Relaxed structures: Cd4ZnS4Se

Films of Cd4ZnS4Se with (010) faces were cut to different thicknesses. Each has the bulk's composition, and bare surfaces. Indices refer to the conventional cell of the ordered crystal (Imm2). On the tetragonal axes of the simpler crystal in which S and Se aren't told apart, (010) is of the type {100}. The in-plane lattice was held at the bulk's, and all atoms relaxed.

Cd4ZnS4Se (Imm2), relaxed in r2SCAN+D3(BJ):
{"group": "Imm2", "cell": {"a": 4.084, "b": 4.084, "c": 29.23}, "sites": [["Cd", "2a", 0, 0, 0.198], ["Cd", "2a", 0, 0, 0.596], ["Cd", "2a", 0, 0, 0.8099], ["Cd", "2a", 0, 0, 0.9941], ["S", "2b", 0, 0.5, 0.045], ["S", "2b", 0, 0.5, 0.4431], ["S", "2b", 0, 0.5, 0.6469], ["S", "2b", 0, 0.5, 0.861], ["Se", "2b", 0, 0.5, 0.2539], ["Zn", "2a", 0, 0, 0.4021]]}

The (010) surface of Cd4ZnS4Se (Imm2), 4.1 Å film, relaxed in HSE06:
20
Lattice="29.4043 0 0 0 4.1187 0 0 0 15.036" pbc="T T F"
Se 21.755 0 5.982
S 4.094 0 6.375
S 9.95 0 6.386
S 16.237 0 6.479
S 27.767 0 6.456
Cd 20.613 2.06 7.009
Zn 3.23 2.06 7.067
Cd 15.114 2.06 7.241
Cd 8.931 2.06 7.298
Cd 26.683 2.06 7.274
Cd 23.633 0 7.738
Cd 0.412 0 7.795
Cd 11.98 0 7.762
Cd 5.91 0 8.027
Zn 17.932 0 7.969
S 1.535 2.06 8.557
S 13.064 2.06 8.58
S 24.653 2.06 8.65
S 18.796 2.06 8.662
Se 7.053 2.06 9.054

The (010) surface of Cd4ZnS4Se (Imm2), 4.1 Å film, relaxed in PBEsol:
20
Lattice="29.0825 0 0 0 4.0744 0 0 0 15.036" pbc="T T F"
Se 21.526 0 6.001
S 9.848 0 6.337
S 4.036 0 6.353
S 27.452 0 6.441
S 16.061 0 6.469
Zn 3.196 2.038 7.083
Cd 20.394 2.038 7.058
Cd 8.842 2.038 7.282
Cd 14.945 2.038 7.26
Cd 26.384 2.038 7.3
Cd 11.843 0 7.736
Cd 0.403 0 7.776
Cd 23.383 0 7.754
Cd 5.853 0 7.978
Zn 17.737 0 7.953
S 1.519 2.038 8.567
S 12.91 2.038 8.595
S 18.577 2.038 8.683
S 24.389 2.038 8.699
Se 6.984 2.038 9.035

The (010) surface of Cd4ZnS4Se (Imm2), 4.1 Å film, relaxed in r2SCAN:
20
Lattice="29.3781 0 0 0 4.1052 0 0 0 15.036" pbc="T T F"
Se 21.734 0 5.993
S 4.067 0 6.363
S 9.944 0 6.353
S 27.739 0 6.449
S 16.234 0 6.472
Cd 20.592 2.053 7.041
Zn 3.226 2.053 7.076
Cd 8.928 2.053 7.292
Cd 15.11 2.053 7.259
Cd 26.66 2.053 7.298
Cd 11.97 0 7.738
Cd 23.617 0 7.744
Cd 0.421 0 7.777
Cd 5.903 0 7.995
Zn 17.916 0 7.96
S 1.545 2.053 8.564
S 13.05 2.053 8.587
S 18.756 2.053 8.673
S 24.633 2.053 8.683
Se 7.045 2.053 9.043

The (010) surface of Cd4ZnS4Se (Imm2), 4.1 Å film, relaxed in r2SCAN+D3(BJ):
20
Lattice="29.224 0 0 0 4.0854 0 0 0 15.036" pbc="T T F"
Se 21.618 0 5.979
S 4.052 0 6.338
S 9.886 0 6.336
S 27.598 0 6.442
S 16.168 0 6.459
Cd 20.475 2.043 7.04
Zn 3.213 2.043 7.064
Cd 8.868 2.043 7.288
Cd 15.035 2.043 7.254
Cd 26.513 2.043 7.303
Cd 11.901 0 7.733
Cd 23.48 0 7.748
Cd 0.423 0 7.782
Cd 5.863 0 7.996
Zn 17.825 0 7.972
S 1.556 2.043 8.577
S 12.986 2.043 8.594
S 18.664 2.043 8.698
S 24.498 2.043 8.7
Se 7.006 2.043 9.057

The (010) surface of Cd4ZnS4Se (Imm2), 6.1 Å film, relaxed in HSE06:
30
Lattice="29.4043 0 0 0 4.1187 0 0 0 17.072" pbc="T T F"
Se 22 0 6.212
S 10.348 0 6.349
S 4.028 0 6.406
S 27.964 0 6.356
S 16.359 0 6.472
Cd 9.084 2.06 6.79
Cd 20.609 2.06 6.816
Cd 26.71 2.06 6.826
Zn 3.067 2.06 6.895
Cd 15.084 2.06 6.86
Cd 5.439 0 8.536
Cd 11.669 0 8.536
Zn 17.495 0 8.536
Cd 23.315 0 8.536
Cd 29.294 0 8.536
S 1.427 2.06 8.536
Se 7.123 2.06 8.536
S 13.204 2.06 8.536
S 18.779 2.06 8.536
S 24.864 2.06 8.536
Zn 3.067 2.06 10.177
Cd 15.084 2.06 10.212
Cd 26.71 2.06 10.246
Cd 9.084 2.06 10.282
Cd 20.609 2.06 10.256
S 16.359 0 10.6
S 4.028 0 10.666
S 10.348 0 10.723
S 27.964 0 10.716
Se 22 0 10.86

The (010) surface of Cd4ZnS4Se (Imm2), 6.1 Å film, relaxed in PBEsol:
30
Lattice="29.0825 0 0 0 4.0744 0 0 0 17.072" pbc="T T F"
Se 21.77 0 6.212
S 10.246 0 6.343
S 3.985 0 6.401
S 27.679 0 6.352
S 16.198 0 6.475
Cd 8.995 2.038 6.844
Zn 3.047 2.038 6.938
Cd 14.928 2.038 6.912
Cd 20.394 2.038 6.871
Cd 26.437 2.038 6.881
Cd 5.342 0 8.536
Cd 11.509 0 8.536
Zn 17.283 0 8.536
Cd 23.031 0 8.536
Cd 28.956 0 8.536
S 1.402 2.038 8.536
Se 7.019 2.038 8.536
S 13.034 2.038 8.536
S 18.546 2.038 8.536
S 24.573 2.038 8.536
Zn 3.047 2.038 10.134
Cd 8.995 2.038 10.228
Cd 14.928 2.038 10.16
Cd 20.394 2.038 10.201
Cd 26.437 2.038 10.191
S 16.198 0 10.597
S 3.985 0 10.672
S 10.246 0 10.729
S 27.679 0 10.72
Se 21.77 0 10.86

The (010) surface of Cd4ZnS4Se (Imm2), 6.1 Å film, relaxed in r2SCAN:
30
Lattice="29.3781 0 0 0 4.1052 0 0 0 17.072" pbc="T T F"
Se 21.983 0 6.206
S 10.341 0 6.341
S 27.957 0 6.348
S 4.008 0 6.397
S 16.367 0 6.475
Cd 9.076 2.053 6.817
Cd 20.591 2.053 6.836
Cd 26.699 2.053 6.85
Zn 3.07 2.053 6.913
Cd 15.084 2.053 6.884
Cd 5.401 0 8.536
Cd 11.643 0 8.536
Zn 17.476 0 8.536
Cd 23.276 0 8.536
Cd 29.267 0 8.536
S 1.434 2.053 8.536
Se 7.094 2.053 8.536
S 13.185 2.053 8.536
S 18.745 2.053 8.536
S 24.834 2.053 8.536
Zn 3.07 2.053 10.159
Cd 15.084 2.053 10.188
Cd 20.591 2.053 10.236
Cd 26.699 2.053 10.222
Cd 9.076 2.053 10.255
S 16.367 0 10.597
S 4.008 0 10.675
S 10.341 0 10.731
S 27.957 0 10.724
Se 21.983 0 10.866

The (010) surface of Cd4ZnS4Se (Imm2), 6.1 Å film, relaxed in r2SCAN+D3(BJ):
30
Lattice="29.224 0 0 0 4.0854 0 0 0 17.072" pbc="T T F"
Se 21.88 0 6.197
S 10.296 0 6.334
S 27.818 0 6.339
S 3.988 0 6.388
S 16.296 0 6.469
Cd 9.023 2.043 6.817
Cd 20.482 2.043 6.833
Cd 26.553 2.043 6.847
Zn 3.046 2.043 6.909
Cd 15.005 2.043 6.883
Cd 5.358 0 8.536
Cd 11.575 0 8.536
Zn 17.385 0 8.536
Cd 23.142 0 8.536
Cd 29.102 0 8.536
S 1.423 2.043 8.536
Se 7.052 2.043 8.536
S 13.117 2.043 8.536
S 18.651 2.043 8.536
S 24.701 2.043 8.536
Zn 3.046 2.043 10.163
Cd 15.005 2.043 10.189
Cd 20.482 2.043 10.239
Cd 26.553 2.043 10.225
Cd 9.023 2.043 10.255
S 16.296 0 10.603
S 3.988 0 10.684
S 10.296 0 10.738
S 27.818 0 10.733
Se 21.88 0 10.875

The (010) surface of Cd4ZnS4Se (Imm2), 8.1 Å film, relaxed in r2SCAN+D3(BJ):
40
Lattice="29.224 0 0 0 4.0854 0 0 0 19.108" pbc="T T F"
Se 21.817 0.001 6.148
S 10.308 0.001 6.228
S 3.92 0.001 6.329
S 27.816 0.001 6.295
S 16.299 0.001 6.491
Cd 9.099 2.043 6.874
Zn 3.067 2.043 6.99
Cd 20.52 2.043 7.008
Cd 26.633 2.043 7.001
Cd 15.069 2.043 7.081
Cd 0.015 0.001 8.345
Cd 5.493 0.001 8.284
Cd 11.647 0.001 8.34
Cd 23.271 0.001 8.307
Zn 17.451 0.001 8.475
Se 7.129 2.043 8.547
S 13.132 2.043 8.631
S 24.763 2.043 8.635
S 1.502 2.043 8.655
S 18.677 2.043 8.658
S 4.065 0.001 10.45
S 10.151 0.001 10.473
S 16.114 0.001 10.453
S 27.744 0.001 10.477
Se 21.741 0.001 10.561
Zn 2.839 2.043 10.633
Cd 8.659 2.043 10.801
Cd 14.627 2.043 10.763
Cd 20.105 2.043 10.824
Cd 26.259 2.043 10.768
Cd 0.457 0.001 12.027
Cd 5.908 0.001 12.1
Cd 12.021 0.001 12.107
Zn 17.679 0.001 12.118
Cd 23.711 0.001 12.234
S 1.687 2.043 12.617
S 13.204 2.043 12.813
S 18.532 2.043 12.779
S 24.92 2.043 12.88
Se 7.205 2.043 12.96
